Relaxed structures: Ru

In pure Ru, every Ru atom was replaced by Mo or Ir. Each began in the structure of Ru, and the atoms and the lattice relaxed within its symmetry.

Ru (R-3m), relaxed in TPSS (VASP):
{"group": "R-3m", "cell": {"a": 2.705, "c": 19.371}, "sites": [["Ru", "3a", 0, 0, 0], ["Ru", "6c", 0, 0, 0.2208]]}

Mo (R-3m), unstable to distortion according to a learned potential, relaxed in r2SCAN (our DFT code):
{"group": "R-3m", "cell": {"a": 2.747, "c": 21.959}, "sites": [["Mo", "3a", 0, 0, 0], ["Mo", "6c", 0, 0, 0.2225]]}

Mo (R-3m), unstable to distortion according to a learned potential, relaxed in PBEsol (our DFT code):
{"group": "R-3m", "cell": {"a": 2.744, "c": 21.503}, "sites": [["Mo", "3a", 0, 0, 0], ["Mo", "6c", 0, 0, 0.2226]]}

Ir (R-3m), relaxed in optB86b-vdW (VASP):
{"group": "R-3m", "cell": {"a": 2.733, "c": 20.075}, "sites": [["Ir", "3a", 0, 0, 0], ["Ir", "6c", 0, 0, 0.2229]]}

Ir (R-3m), relaxed in TPSS (VASP):
{"group": "R-3m", "cell": {"a": 2.729, "c": 20.059}, "sites": [["Ir", "3a", 0, 0, 0], ["Ir", "6c", 0, 0, 0.223]]}
